Relaxed structures from a DFT study of Na on B's site in BN (P63/mmc)

They can include metastable forms and reference structures, such as a clean host or a free molecule. Learned potentials proposed many of the starting structures, and made any amorphous part.

A periodic cell (B99N100Na, atomic moments summing to 1.6 μB), relaxed in r2SCAN+rVV10:
200
Lattice="12.5026 0 0 6.2513 10.8276 0 0 0 13.0573" pbc="T T T"
N 11.156 0.668 1.313
N 1.34 0.67 1.379
B 9.993 1.449 1.427
N 12.501 2.994 1.352
B 11.241 3.612 1.445
B 13.761 3.611 1.441
B 17.504 10.096 1.417
N 8.737 0.719 1.547
B 2.506 1.452 1.46
N 2.512 2.895 1.49
N 9.988 2.893 1.486
N 13.755 5.064 1.547
N 6.25 9.37 1.474
N 16.243 9.374 1.532
B 7.498 10.097 1.45
N 3.761 0.72 1.576
N 6.249 0.72 1.643
B 5.002 1.445 1.619
B 7.496 1.444 1.608
N 5.002 2.889 1.627
N 7.498 2.887 1.623
B 3.754 3.613 1.577
B 6.25 3.61 1.635
B 8.746 3.611 1.585
N 3.752 5.056 1.6
N 6.251 5.053 1.632
N 8.749 5.054 1.629
N 11.246 5.064 1.565
B 5.001 5.774 1.614
B 7.5 5.775 1.634
B 9.998 5.777 1.615
B 12.501 5.777 1.576
B 15.003 5.777 1.587
N 4.998 7.215 1.594
N 7.5 7.216 1.619
N 10.002 7.219 1.645
N 12.501 7.22 1.624
N 15 7.219 1.605
B 6.248 7.935 1.567
B 8.751 7.936 1.614
B 11.252 7.941 1.637
B 13.75 7.94 1.614
B 16.25 7.937 1.58
N 8.757 9.373 1.568
N 11.251 9.383 1.637
N 13.749 9.382 1.618
B 10 10.105 1.594
B 12.5 10.104 1.634
B 14.998 10.104 1.562
Na 12.453 1.436 2.962
B 6.251 0.721 4.91
N 4.999 1.443 4.926
N 7.503 1.442 4.924
B 5.001 2.887 4.927
B 7.501 2.886 4.925
N 6.251 3.609 4.916
N 8.752 3.609 4.949
B 3.75 5.054 4.929
B 6.251 5.053 4.913
B 8.752 5.054 4.925
N 5.001 5.775 4.914
N 7.502 5.775 4.914
N 10.004 5.774 4.925
N 12.502 5.773 4.948
N 15.001 5.774 4.928
B 5 7.218 4.925
B 7.502 7.218 4.923
B 10.003 7.219 4.909
B 12.502 7.219 4.914
B 15.002 7.219 4.914
N 6.251 7.941 4.947
N 8.752 7.942 4.921
N 11.252 7.94 4.91
N 13.752 7.94 4.91
N 16.253 7.943 4.925
B 11.252 9.384 4.91
B 13.753 9.384 4.912
N 10 10.107 4.94
N 12.503 10.105 4.91
N 15.004 10.107 4.944
B 3.753 0.72 4.968
B 8.75 0.721 4.969
B 2.505 2.89 5.035
B 9.997 2.89 5.031
N 3.75 3.609 4.952
B 11.253 5.055 4.971
B 13.752 5.055 4.974
B 6.252 9.379 5.03
B 8.754 9.383 4.965
B 16.251 9.383 4.969
N 2.5 1.444 5.062
N 10.004 1.444 5.06
N 11.253 3.607 5.062
N 13.753 3.608 5.068
N 7.501 10.107 5.056
N 17.505 10.107 5.062
B 1.263 0.715 5.174
B 11.24 0.714 5.182
N 12.503 1.443 5.248
B 12.503 2.902 5.18
N 1.249 0.722 8.227
N 3.748 0.722 8.197
N 6.249 0.722 8.18
N 8.75 0.723 8.19
N 11.25 0.721 8.224
B 2.499 1.444 8.22
B 4.999 1.444 8.188
B 7.499 1.443 8.185
B 10 1.444 8.215
B 12.501 1.444 8.24
N 2.499 2.888 8.213
N 4.999 2.887 8.185
N 7.5 2.887 8.181
N 9.999 2.888 8.204
N 12.501 2.888 8.231
B 3.75 3.61 8.196
B 6.249 3.609 8.181
B 8.749 3.61 8.19
B 11.25 3.61 8.219
B 13.752 3.611 8.222
N 3.749 5.053 8.184
N 6.25 5.053 8.176
N 8.75 5.054 8.182
N 11.25 5.053 8.198
N 13.751 5.054 8.201
B 4.999 5.774 8.18
B 7.499 5.775 8.179
B 10 5.776 8.187
B 12.5 5.775 8.197
B 15.001 5.776 8.19
N 4.999 7.218 8.179
N 7.5 7.219 8.179
N 10 7.219 8.179
N 12.5 7.218 8.181
N 15.001 7.219 8.178
B 6.249 7.939 8.188
B 8.75 7.941 8.184
B 11.25 7.941 8.181
B 13.75 7.94 8.181
B 16.251 7.94 8.185
N 6.249 9.383 8.202
N 8.75 9.384 8.191
N 11.251 9.385 8.18
N 13.751 9.384 8.178
N 16.25 9.384 8.192
B 7.499 10.105 8.216
B 10 10.105 8.191
B 12.501 10.106 8.18
B 15 10.106 8.19
B 17.501 10.104 8.213
N 12.503 1.444 11.345
B 1.248 0.724 11.388
B 3.75 0.722 11.418
B 6.252 0.723 11.428
B 8.754 0.722 11.397
B 11.256 0.724 11.376
N 2.502 1.444 11.393
N 5.001 1.443 11.43
N 7.502 1.444 11.416
N 10.002 1.444 11.373
B 2.5 2.887 11.395
B 5.002 2.887 11.422
B 7.502 2.888 11.418
B 10.003 2.886 11.393
B 12.503 2.884 11.385
N 3.752 3.608 11.408
N 6.252 3.609 11.423
N 8.752 3.609 11.41
N 11.252 3.609 11.386
N 13.754 3.609 11.379
B 3.752 5.052 11.409
B 6.252 5.053 11.42
B 8.752 5.053 11.422
B 11.254 5.051 11.409
B 13.753 5.051 11.403
N 5.002 5.774 11.412
N 7.502 5.774 11.421
N 10.003 5.774 11.426
N 12.503 5.775 11.414
N 15.004 5.774 11.405
B 5.003 7.218 11.403
B 7.502 7.218 11.414
B 10.002 7.217 11.43
B 12.504 7.218 11.425
B 15.004 7.218 11.409
N 6.252 7.939 11.396
N 8.752 7.94 11.419
N 11.252 7.939 11.431
N 13.754 7.94 11.416
N 16.254 7.939 11.399
B 6.252 9.385 11.382
B 8.751 9.385 11.413
B 11.253 9.383 11.433
B 13.754 9.384 11.418
B 16.255 9.384 11.39
N 7.502 10.105 11.383
N 10.003 10.105 11.427
N 12.503 10.106 11.429
N 15.004 10.105 11.399
N 17.504 10.105 11.365

A periodic cell (B99N100Na, charge -1, atomic moments summing to 0.8 μB), relaxed in r2SCAN+rVV10:
200
Lattice="12.5026 0 0 6.2513 10.8276 0 0 0 13.0573" pbc="T T T"
N 11.028 0.596 0.607
B 9.944 1.389 1.117
B 17.423 10.085 1.111
N 10.007 2.848 1.341
N 6.216 9.41 1.333
B 11.279 3.571 1.435
B 7.48 10.149 1.415
N 1.325 0.723 1.504
N 8.731 0.71 1.55
N 12.538 2.951 1.549
B 8.773 3.592 1.513
N 11.254 5.043 1.549
B 6.244 7.969 1.508
N 8.742 9.392 1.536
N 16.23 9.374 1.543
N 3.771 0.728 1.623
B 7.5 1.441 1.633
B 2.507 1.458 1.571
N 2.532 2.906 1.611
N 7.512 2.886 1.6
B 3.767 3.619 1.637
B 6.266 3.615 1.627
B 13.767 3.608 1.587
N 8.76 5.045 1.585
N 3.765 5.066 1.648
N 6.262 5.061 1.622
N 13.767 5.068 1.629
B 5.011 5.787 1.623
B 7.511 5.783 1.602
B 10.01 5.769 1.575
B 12.504 5.765 1.612
B 15.01 5.781 1.649
N 5.003 7.23 1.592
N 7.496 7.233 1.581
N 9.998 7.218 1.609
B 11.247 7.939 1.634
B 16.247 7.942 1.622
B 8.749 7.952 1.569
B 9.992 10.114 1.603
B 14.981 10.095 1.58
N 6.253 0.721 1.693
B 5.009 1.449 1.658
N 5.02 2.896 1.653
N 12.496 7.214 1.656
N 15.001 7.222 1.678
B 13.744 7.935 1.672
N 11.243 9.383 1.655
N 13.737 9.377 1.682
B 12.491 10.105 1.677
Na 12.001 1.129 2.717
B 3.749 0.722 4.926
B 6.248 0.722 4.902
B 8.745 0.72 4.939
N 4.998 1.444 4.91
N 7.499 1.444 4.909
B 4.998 2.888 4.902
B 7.498 2.888 4.899
N 3.748 3.61 4.917
N 6.249 3.609 4.892
N 8.75 3.609 4.908
B 3.748 5.053 4.897
B 6.249 5.053 4.88
B 8.749 5.054 4.885
B 11.25 5.056 4.915
B 13.75 5.055 4.922
N 4.998 5.776 4.886
N 7.499 5.775 4.875
N 9.999 5.775 4.889
N 12.5 5.775 4.911
N 15 5.775 4.904
B 4.998 7.218 4.889
B 7.5 7.219 4.879
B 10 7.219 4.883
B 12.499 7.219 4.896
B 14.999 7.218 4.895
N 6.248 7.942 4.896
N 8.749 7.941 4.885
N 11.249 7.941 4.896
N 13.75 7.94 4.903
N 16.251 7.941 4.9
B 8.752 9.383 4.912
B 11.249 9.384 4.899
B 13.748 9.383 4.905
B 16.247 9.382 4.932
N 9.999 10.106 4.915
N 12.499 10.106 4.906
N 15 10.106 4.927
B 1.258 0.72 5.017
N 2.498 1.444 4.976
N 10.001 1.444 4.996
B 2.499 2.889 4.952
B 9.998 2.893 4.962
B 12.503 2.898 5.016
N 11.25 3.61 4.968
N 13.751 3.61 4.972
B 6.252 9.38 4.953
N 7.498 10.107 4.963
N 17.501 10.108 4.987
B 11.241 0.718 5.093
N 12.499 1.444 5.06
N 6.251 5.058 8.143
N 7.502 7.224 8.15
N 1.25 0.727 8.207
N 3.751 0.727 8.175
N 6.251 0.727 8.162
N 8.752 0.727 8.189
N 11.252 0.727 8.207
B 2.5 1.449 8.198
B 5.001 1.449 8.168
B 7.502 1.449 8.177
B 10.003 1.448 8.215
B 12.502 1.449 8.229
N 2.5 2.893 8.184
N 5.001 2.893 8.156
N 7.502 2.893 8.159
N 10.002 2.893 8.192
N 12.502 2.893 8.209
B 3.75 3.614 8.168
B 6.252 3.614 8.155
B 8.753 3.614 8.174
B 11.252 3.614 8.203
B 13.752 3.614 8.198
N 3.751 5.058 8.153
N 8.752 5.058 8.152
N 11.252 5.058 8.174
N 13.753 5.058 8.172
B 5.001 5.78 8.152
B 7.502 5.78 8.151
B 10.002 5.78 8.165
B 12.502 5.78 8.175
B 15.002 5.78 8.165
N 5.001 7.224 8.153
N 10.002 7.224 8.155
N 12.502 7.224 8.16
N 15.003 7.224 8.158
B 6.251 7.946 8.17
B 8.752 7.946 8.164
B 11.252 7.946 8.164
B 13.753 7.946 8.167
B 16.253 7.946 8.172
N 6.251 9.389 8.188
N 8.752 9.389 8.173
N 11.252 9.389 8.162
N 13.753 9.389 8.168
N 16.253 9.389 8.185
B 7.501 10.111 8.201
B 10.002 10.111 8.176
B 12.503 10.111 8.169
B 15.004 10.111 8.19
B 17.504 10.112 8.212
N 6.25 7.936 11.345
B 3.744 0.724 11.415
B 6.251 0.723 11.397
B 8.764 0.733 11.439
N 2.501 1.445 11.416
N 4.999 1.444 11.4
N 7.497 1.445 11.37
B 2.497 2.885 11.42
B 4.998 2.887 11.398
B 7.501 2.887 11.37
B 10 2.875 11.44
N 3.751 3.609 11.401
N 6.248 3.609 11.38
N 8.747 3.611 11.354
N 13.754 3.609 11.415
B 8.749 5.05 11.37
B 11.251 5.042 11.422
B 13.751 5.046 11.409
B 3.749 5.051 11.391
B 6.249 5.052 11.375
N 4.999 5.772 11.372
N 7.499 5.774 11.362
N 10 5.773 11.39
N 12.501 5.773 11.413
N 15.002 5.773 11.39
B 5 7.218 11.359
B 7.497 7.219 11.367
B 9.998 7.216 11.403
B 12.502 7.216 11.418
B 15.004 7.218 11.387
N 8.749 7.939 11.388
N 11.25 7.939 11.42
N 13.752 7.939 11.412
N 16.252 7.936 11.358
B 6.239 9.389 11.436
B 8.742 9.389 11.42
B 11.25 9.385 11.422
B 13.759 9.387 11.426
B 16.269 9.389 11.435
N 10 10.105 11.416
N 12.502 10.105 11.418
N 15.004 10.107 11.447
B 1.233 0.734 11.512
N 9.989 1.455 11.524
B 12.504 2.866 11.511
N 11.252 3.608 11.457
N 7.5 10.106 11.454
N 17.506 10.09 11.524
N 12.512 1.449 11.614
B 11.246 0.719 12.02

A periodic cell (B99N100Na, charge +1, atomic moments summing to 2.3 μB), relaxed in r2SCAN+rVV10:
200
Lattice="12.5026 0 0 6.2513 10.8276 0 0 0 13.0573" pbc="T T T"
N 11.162 0.67 1.299
N 1.337 0.671 1.376
B 2.508 1.451 1.446
B 9.991 1.451 1.419
N 12.502 2.996 1.355
B 11.237 3.613 1.434
B 13.765 3.614 1.434
B 7.497 10.093 1.441
B 17.504 10.092 1.414
N 8.739 0.719 1.539
N 2.512 2.893 1.478
N 9.989 2.892 1.478
N 13.757 5.064 1.545
N 6.249 9.37 1.472
N 16.245 9.374 1.53
N 3.761 0.72 1.562
N 6.25 0.72 1.636
B 5.004 1.444 1.613
B 7.496 1.445 1.603
N 5.003 2.888 1.618
N 7.498 2.888 1.618
B 3.756 3.613 1.573
B 6.25 3.611 1.634
B 8.746 3.611 1.581
N 3.753 5.054 1.605
N 6.25 5.053 1.639
N 8.749 5.054 1.623
N 11.246 5.063 1.552
B 5.002 5.774 1.624
B 7.499 5.773 1.635
B 9.997 5.777 1.613
B 12.502 5.777 1.574
B 15.006 5.777 1.593
N 5 7.216 1.601
N 7.501 7.215 1.618
N 10.002 7.218 1.64
N 12.502 7.219 1.628
N 15.001 7.218 1.616
B 6.25 7.935 1.57
B 8.752 7.935 1.612
B 11.251 7.939 1.637
B 13.751 7.938 1.624
B 16.251 7.934 1.586
N 8.757 9.374 1.559
N 11.252 9.383 1.637
N 13.751 9.383 1.622
B 10.003 10.105 1.586
B 12.5 10.105 1.634
B 14.999 10.103 1.562
Na 12.454 1.438 2.979
B 6.252 0.721 4.911
N 5.001 1.443 4.924
N 7.504 1.443 4.923
B 5.002 2.887 4.927
B 7.502 2.887 4.927
N 6.252 3.609 4.907
B 3.751 5.053 4.926
B 6.252 5.053 4.906
B 8.753 5.053 4.926
N 5.001 5.775 4.905
N 7.503 5.775 4.904
N 10.004 5.774 4.923
N 12.504 5.774 4.949
N 15.003 5.774 4.923
B 5.001 7.218 4.923
B 7.503 7.218 4.923
B 10.004 7.219 4.909
B 12.504 7.219 4.911
B 15.003 7.219 4.909
N 6.252 7.942 4.947
N 8.753 7.941 4.92
N 11.254 7.94 4.9
N 13.754 7.94 4.901
N 16.254 7.941 4.92
B 11.254 9.384 4.91
B 13.753 9.383 4.91
N 10.002 10.106 4.946
N 12.504 10.106 4.902
N 15.005 10.106 4.945
B 3.754 0.72 4.977
B 8.75 0.72 4.977
B 2.506 2.89 5.045
B 9.999 2.89 5.045
N 3.75 3.608 4.951
N 8.754 3.608 4.951
B 11.254 5.056 4.979
B 13.754 5.056 4.979
B 6.253 9.379 5.041
B 8.756 9.383 4.974
B 16.251 9.382 4.975
N 2.501 1.443 5.075
N 10.004 1.443 5.074
N 11.254 3.609 5.075
N 13.753 3.609 5.077
N 7.503 10.107 5.07
N 17.504 10.107 5.072
B 1.264 0.715 5.192
B 11.24 0.714 5.199
B 12.504 2.902 5.197
N 12.503 1.444 5.264
N 1.249 0.723 8.235
N 3.749 0.723 8.2
N 6.249 0.723 8.177
N 8.75 0.723 8.197
N 11.25 0.723 8.233
B 2.5 1.445 8.223
B 4.999 1.445 8.187
B 7.499 1.445 8.185
B 9.998 1.446 8.219
B 12.501 1.445 8.246
N 2.499 2.889 8.216
N 4.999 2.889 8.182
N 7.499 2.889 8.18
N 10 2.889 8.213
N 12.5 2.889 8.236
B 3.749 3.611 8.193
B 6.249 3.611 8.176
B 8.749 3.611 8.191
B 11.249 3.612 8.223
B 13.751 3.612 8.224
N 3.749 5.054 8.181
N 6.249 5.054 8.171
N 8.75 5.054 8.181
N 11.25 5.054 8.201
N 13.751 5.055 8.201
B 4.999 5.776 8.174
B 7.499 5.776 8.174
B 10 5.776 8.186
B 12.501 5.777 8.195
B 15.001 5.776 8.185
N 4.999 7.22 8.177
N 7.5 7.22 8.178
N 10 7.22 8.177
N 12.501 7.22 8.178
N 15.001 7.22 8.175
B 6.249 7.941 8.188
B 8.75 7.941 8.184
B 11.25 7.941 8.177
B 13.751 7.941 8.175
B 16.251 7.941 8.181
N 6.249 9.385 8.209
N 8.75 9.385 8.198
N 11.25 9.385 8.177
N 13.751 9.385 8.175
N 16.251 9.385 8.194
B 7.5 10.106 8.219
B 10.001 10.107 8.193
B 12.501 10.107 8.176
B 15.001 10.107 8.189
B 17.501 10.105 8.218
B 1.25 0.723 11.383
B 3.75 0.722 11.408
B 6.252 0.722 11.421
B 8.753 0.724 11.399
B 11.257 0.724 11.381
N 2.502 1.444 11.385
N 5.002 1.443 11.419
N 7.502 1.444 11.414
N 10.002 1.444 11.381
N 12.504 1.443 11.353
B 2.501 2.887 11.386
B 5.001 2.887 11.413
B 7.502 2.887 11.414
B 10.003 2.887 11.39
B 12.504 2.885 11.382
N 3.752 3.609 11.402
N 6.252 3.609 11.422
N 8.752 3.609 11.409
N 11.252 3.609 11.386
N 13.754 3.609 11.38
B 3.751 5.051 11.405
B 6.252 5.052 11.418
B 8.752 5.052 11.417
B 11.254 5.051 11.407
B 13.753 5.051 11.397
N 5.002 5.774 11.414
N 7.502 5.774 11.423
N 10.002 5.774 11.422
N 12.503 5.774 11.41
N 15.004 5.774 11.405
B 5.002 7.218 11.403
B 7.502 7.217 11.414
B 10.002 7.217 11.427
B 12.504 7.216 11.422
B 15.005 7.218 11.409
N 6.252 7.939 11.4
N 8.752 7.939 11.421
N 11.253 7.94 11.433
N 13.754 7.94 11.421
N 16.255 7.939 11.402
B 6.253 9.383 11.386
B 8.752 9.384 11.408
B 11.253 9.385 11.428
B 13.753 9.383 11.418
B 16.256 9.383 11.393
N 7.503 10.104 11.387
N 10.003 10.105 11.418
N 12.504 10.105 11.428
N 15.005 10.106 11.404
N 17.505 10.104 11.378

A periodic cell (B47N48Na, charge -2), relaxed in r2SCAN+rVV10:
96
Lattice="3.7508 -6.4965 6.5286 -7.5016 0 6.5286 -5.001 -8.662 0" pbc="T T T"
B -1.27 -0.682 1.522
N -1.261 -3.624 1.647
B -2.51 -2.892 1.649
B -0.01 -2.876 1.599
N -2.521 -1.466 1.602
N -0.004 -1.447 1.586
B -1.283 -5.069 1.741
N -3.757 -3.61 1.734
B -3.735 -9.367 1.761
B -2.507 -7.286 1.958
N -2.524 -5.78 1.975
N -3.661 -8.023 2.073
B -3.768 -5 2.17
N -5.024 -5.524 2.65
B -5.016 -5.77 4.262
N -5.017 -7.225 4.703
N -2.512 -11.551 4.837
B -6.24 -7.931 4.799
B -3.784 -7.931 4.76
N -7.515 -7.222 4.842
N -6.281 -5.052 4.777
N 1.239 -5.053 4.85
N -3.744 -5.048 4.78
B -3.767 -12.273 4.868
N -5.008 -11.55 4.923
B -7.504 -10.108 4.919
B -5.011 -10.101 4.898
B -2.521 -10.098 4.876
N -8.76 -9.388 4.889
N -6.26 -9.385 4.905
N -3.762 -9.387 4.893
N -1.264 -9.384 4.89
B -8.751 -7.944 4.867
B -1.272 -7.933 4.896
N -2.511 -7.219 4.865
N -0.012 -7.217 4.914
B -7.503 -5.773 4.855
B -2.522 -5.771 4.875
B -0.015 -5.773 4.917
B -6.266 -3.632 4.859
B -3.759 -3.629 4.873
B -1.26 -3.61 4.947
N -5.014 -2.892 4.852
B -5.007 -1.454 4.869
N -1.256 -5.051 4.96
N -2.508 -2.889 4.953
Na -0.959 -13.251 7.158
N -2.597 -14.468 7.876
B -7.496 -11.569 8.126
N -7.494 -10.127 8.136
B -6.249 -9.403 8.132
B -3.756 -9.395 8.128
N -6.246 -7.958 8.106
N -3.76 -7.951 8.072
N -1.267 -7.952 8.123
B -5.007 -7.228 8.069
B -2.511 -7.232 8.094
N -5.018 -5.787 8.085
N -2.519 -5.791 8.114
B -6.273 -5.062 8.108
B -3.765 -5.073 8.081
N -6.259 -3.623 8.119
N -3.748 -3.634 8.1
B -5.001 -2.907 8.107
B -3.734 -13.759 8.176
N -6.248 -12.288 8.175
B -4.979 -11.573 8.24
N -9.984 -10.146 8.157
N -5.001 -10.123 8.171
N -2.512 -10.103 8.217
B -8.752 -9.402 8.175
B -1.258 -9.389 8.209
N -8.72 -7.959 8.241
B -7.498 -7.235 8.164
B -0.008 -7.229 8.155
N -7.52 -5.788 8.17
N -0.037 -5.791 8.229
B -1.262 -5.074 8.182
N -3.734 -12.278 8.384
B -2.498 -11.513 8.613
B -7.505 -14.449 11.327
N -8.762 -13.716 11.31
B -8.77 -12.266 11.297
N -6.265 -13.717 11.383
B -6.258 -12.272 11.407
N -7.518 -11.553 11.389
B -7.519 -10.1 11.422
N -6.268 -9.384 11.443
N -3.767 -9.384 11.446
B -6.267 -7.939 11.429
B -3.765 -7.945 11.407
N -5.014 -7.221 11.378
N -2.512 -7.223 11.361
B -5.021 -5.781 11.369
N -5.02 -11.55 11.455
B -5.014 -10.108 11.452

A periodic cell (B99N100Na, charge -2), relaxed in r2SCAN+rVV10:
200
Lattice="12.5026 0 0 6.2513 10.8276 0 0 0 13.0573" pbc="T T T"
Na 12.805 1.921 0.659
N 11.163 0.693 1.295
B 17.491 10.152 1.513
N 6.255 0.711 1.649
B 10.035 1.402 1.643
N 6.254 5.044 1.642
B 5.002 5.771 1.64
B 7.507 5.769 1.638
B 10.009 5.764 1.619
N 5.003 7.211 1.601
N 7.504 7.209 1.607
N 10.01 7.204 1.559
N 12.506 7.214 1.587
N 15.002 7.209 1.608
B 8.76 7.93 1.593
B 11.255 7.931 1.58
B 13.756 7.933 1.608
B 16.253 7.938 1.626
B 6.254 7.961 1.602
N 6.254 9.388 1.593
N 8.773 9.353 1.636
N 11.261 9.37 1.597
N 13.75 9.371 1.623
N 16.243 9.363 1.642
B 12.505 10.095 1.629
N 3.78 0.71 1.733
N 8.732 0.711 1.734
B 5.006 1.429 1.691
B 7.506 1.429 1.702
N 4.995 2.88 1.692
N 7.511 2.88 1.677
B 6.253 3.597 1.666
B 8.782 3.591 1.732
N 3.751 5.043 1.685
N 8.758 5.043 1.663
N 11.256 5.056 1.693
N 13.759 5.06 1.737
B 12.505 5.776 1.685
B 15.005 5.769 1.661
B 10.006 10.095 1.66
B 15.005 10.098 1.665
B 3.728 3.592 1.783
B 7.521 10.13 1.781
N 10.033 2.884 1.855
B 2.492 1.38 1.983
N 2.483 2.888 1.997
N 1.338 0.647 2.091
B 11.267 3.648 2.1
B 13.745 3.671 2.192
N 12.492 3.145 2.676
B 12.495 2.894 4.291
N 12.496 1.437 4.723
B 1.227 0.732 4.785
B 11.271 0.734 4.808
N 11.232 3.617 4.803
N 13.765 3.616 4.808
B 3.737 0.732 4.924
B 6.249 0.729 4.928
B 8.759 0.73 4.892
N 2.497 1.448 4.903
N 7.499 1.449 4.936
N 9.999 1.446 4.862
B 2.486 2.896 4.904
B 10.01 2.896 4.873
B 11.246 5.036 4.88
B 13.754 5.036 4.89
B 8.75 5.056 4.949
N 7.498 5.779 4.948
N 12.501 5.775 4.877
B 5.001 7.223 4.931
B 7.499 7.223 4.929
B 9.999 7.221 4.93
B 12.501 7.212 4.899
B 15.004 7.219 4.937
N 6.249 7.941 4.927
N 8.749 7.944 4.935
N 11.251 7.943 4.913
N 13.752 7.943 4.917
N 16.253 7.943 4.935
B 6.25 9.392 4.9
B 8.742 9.393 4.917
B 11.248 9.389 4.91
B 13.754 9.388 4.907
B 16.258 9.392 4.905
N 7.497 10.105 4.921
N 10 10.11 4.924
N 12.501 10.11 4.914
N 15.002 10.109 4.912
N 17.502 10.106 4.902
N 4.999 1.449 4.957
B 4.996 2.893 4.97
B 7.501 2.893 4.95
N 3.752 3.615 4.999
N 6.249 3.615 4.967
N 8.744 3.615 4.965
B 3.749 5.055 4.972
B 6.25 5.057 4.951
N 5.001 5.779 4.958
N 9.997 5.781 4.953
N 15.005 5.78 4.971
N 1.246 0.718 8.121
N 8.747 0.717 8.146
N 11.248 0.718 8.112
B 2.494 1.439 8.125
B 9.999 1.439 8.118
B 12.498 1.44 8.095
N 2.496 2.883 8.14
N 9.998 2.883 8.127
N 12.498 2.883 8.118
B 8.749 3.604 8.146
B 11.249 3.604 8.107
B 13.747 3.604 8.114
N 11.248 5.049 8.132
N 13.748 5.049 8.139
B 9.998 5.77 8.144
B 12.498 5.769 8.133
N 6.247 9.38 8.138
N 8.747 9.38 8.149
N 16.248 9.38 8.148
B 7.496 10.103 8.125
B 9.997 10.102 8.149
B 14.999 10.102 8.146
B 17.499 10.103 8.124
N 3.746 0.717 8.154
N 6.247 0.717 8.169
B 4.996 1.439 8.162
B 7.498 1.439 8.157
N 4.996 2.883 8.177
N 7.497 2.883 8.17
B 3.745 3.604 8.156
B 6.247 3.604 8.174
N 3.746 5.049 8.173
N 6.247 5.049 8.182
N 8.748 5.049 8.162
B 4.996 5.771 8.173
B 7.497 5.77 8.168
B 14.997 5.77 8.153
N 4.996 7.214 8.169
N 7.497 7.214 8.166
N 9.998 7.214 8.158
N 12.498 7.214 8.154
N 14.998 7.214 8.165
B 6.247 7.937 8.154
B 8.747 7.937 8.153
B 11.248 7.936 8.153
B 13.748 7.936 8.156
B 16.248 7.937 8.157
N 11.248 9.38 8.162
N 13.748 9.38 8.162
B 12.498 10.101 8.16
B 1.251 0.718 11.33
N 12.501 1.449 11.307
B 12.496 2.897 11.288
N 11.249 3.613 11.348
B 3.75 0.724 11.432
B 8.749 0.725 11.416
B 11.241 0.72 11.368
N 2.496 1.447 11.386
N 4.998 1.447 11.45
N 7.498 1.448 11.438
N 9.996 1.448 11.354
B 2.502 2.891 11.4
B 7.498 2.89 11.448
B 9.995 2.888 11.379
N 3.747 3.612 11.441
N 8.748 3.613 11.423
N 13.748 3.611 11.376
B 8.749 5.056 11.435
B 11.249 5.059 11.404
B 13.75 5.06 11.42
N 4.998 5.777 11.445
N 7.499 5.778 11.438
N 9.999 5.778 11.422
N 12.5 5.778 11.414
N 15 5.778 11.44
B 4.999 7.222 11.437
B 7.498 7.222 11.432
B 9.999 7.223 11.433
B 12.5 7.224 11.433
B 15.001 7.224 11.443
N 6.248 7.943 11.411
N 8.749 7.944 11.42
N 11.25 7.944 11.425
N 13.751 7.944 11.432
N 16.251 7.943 11.425
B 6.246 9.387 11.388
B 8.749 9.387 11.413
B 11.25 9.388 11.438
B 13.751 9.389 11.44
B 16.252 9.388 11.413
N 7.499 10.108 11.359
N 9.999 10.109 11.421
N 12.5 10.11 11.437
N 15.001 10.11 11.42
N 17.5 10.107 11.357
B 6.249 0.726 11.453
B 4.999 2.89 11.458
N 6.248 3.612 11.455
B 3.748 5.057 11.45
B 6.249 5.056 11.453

A periodic cell (B47N48Na, charge -2), relaxed in r2SCAN+rVV10:
96
Lattice="3.7508 -6.4965 6.5286 -7.5016 0 6.5286 -5.001 -8.662 0" pbc="T T T"
B -1.308 -0.742 1.135
N -3.65 -7.993 1.288
N -0.011 -1.43 1.317
B -2.509 -7.248 1.498
N -5.012 -5.682 1.547
B -0.007 -2.858 1.538
N -2.499 -5.773 1.609
B -1.266 -5.057 1.644
B -3.79 -5.05 1.602
N -1.245 -3.601 1.622
B -2.497 -2.875 1.647
N -2.505 -1.436 1.595
N -3.741 -3.575 1.663
Na -5.309 -7.541 2.603
N -5.003 -11.54 4.848
B -3.744 -12.278 4.928
N -2.495 -11.544 4.947
B -7.508 -10.102 4.896
B -4.996 -10.108 4.903
B -2.488 -10.113 4.922
N -8.751 -9.379 4.906
N -6.25 -9.378 4.93
N -3.747 -9.381 4.93
N -1.242 -9.38 4.905
B -8.761 -7.935 4.922
B -1.234 -7.937 4.923
N -7.496 -7.217 4.942
N 0.009 -7.214 4.939
B -7.501 -5.769 4.913
B -2.492 -5.769 4.912
B 0.018 -5.76 4.926
N -6.247 -5.053 4.922
N -3.746 -5.049 4.936
N -1.251 -5.045 4.869
B -6.251 -3.604 4.871
B -3.754 -3.603 4.888
B -1.249 -3.603 4.857
N -5 -2.882 4.881
N -2.503 -2.881 4.873
B -5.013 -1.432 4.907
B -6.256 -7.94 5.012
B -3.733 -7.943 4.979
N -4.996 -7.216 4.994
N -2.494 -7.215 4.955
B -4.996 -5.761 4.962
N 1.238 -5.034 5.007
B 2.493 -5.769 5.537
N -2.742 -14.569 7.141
B -3.793 -13.743 7.685
N -3.752 -12.282 7.881
B -11.206 -9.357 7.885
B -2.461 -11.532 7.997
B -4.978 -11.559 8.073
N -9.971 -10.138 8.077
N -2.517 -10.063 8.099
B -8.74 -9.384 8.135
N -8.709 -7.944 8.137
N -0.008 -5.766 8.129
N -6.242 -12.267 8.163
B -7.488 -11.547 8.198
N -7.482 -10.107 8.18
N -4.991 -10.105 8.15
B -6.235 -9.382 8.194
B -3.748 -9.362 8.161
B -1.25 -9.376 8.183
N -6.233 -7.935 8.217
N -3.749 -7.918 8.237
N -1.251 -7.926 8.244
B -7.488 -7.214 8.198
B -0.003 -7.21 8.161
N -7.493 -5.766 8.198
N -5.001 -5.762 8.25
B -6.253 -5.035 8.222
B -1.245 -5.046 8.215
N -6.253 -3.594 8.161
N -3.735 -3.613 8.225
B -4.987 -2.893 8.162
B -4.994 -7.202 8.255
B -2.494 -7.206 8.263
N -2.498 -5.765 8.281
B -3.747 -5.048 8.271
N -6.245 -13.709 11.449
B -6.25 -12.27 11.435
N -7.494 -11.549 11.43
N -4.992 -11.548 11.394
B -7.493 -10.112 11.408
B -4.996 -10.102 11.373
N -6.246 -9.384 11.37
N -3.744 -9.387 11.364
B -6.225 -7.931 11.447
B -8.745 -12.293 11.546
B -3.761 -7.931 11.453
N -4.993 -7.226 11.539
N -2.5 -7.216 11.475
B -7.518 -14.419 11.571
N -8.743 -13.707 11.636
